Relaxed structures: LaYSc2O6

Hydrostatic pressure was applied to LaYSc2O6. The atoms and the lattice relaxed at each pressure.

LaYSc2O6 (R32), at 2 GPa, relaxed in PBE (Quantum ESPRESSO):
{"group": "R32", "cell": {"a": 5.708, "c": 13.762}, "sites": [["La", "3a", 0, 0, 0], ["O", "9d", 0, 0.4094, 0], ["O", "9e", 0, 0.6135, 0.5], ["Sc", "6c", 0, 0, 0.2495], ["Y", "3b", 0, 0, 0.5]]}

LaYSc2O6 (R32), at 4 GPa, relaxed in PBE (Quantum ESPRESSO):
{"group": "R32", "cell": {"a": 5.69, "c": 13.676}, "sites": [["La", "3a", 0, 0, 0], ["O", "9d", 0, 0.4099, 0], ["O", "9e", 0, 0.6131, 0.5], ["Sc", "6c", 0, 0, 0.2494], ["Y", "3b", 0, 0, 0.5]]}

LaYSc2O6 (R32), at 8 GPa, relaxed in PBE (Quantum ESPRESSO):
{"group": "R32", "cell": {"a": 5.657, "c": 13.518}, "sites": [["La", "3a", 0, 0, 0], ["O", "9d", 0, 0.4106, 0], ["O", "9e", 0, 0.6124, 0.5], ["Sc", "6c", 0, 0, 0.2493], ["Y", "3b", 0, 0, 0.5]]}
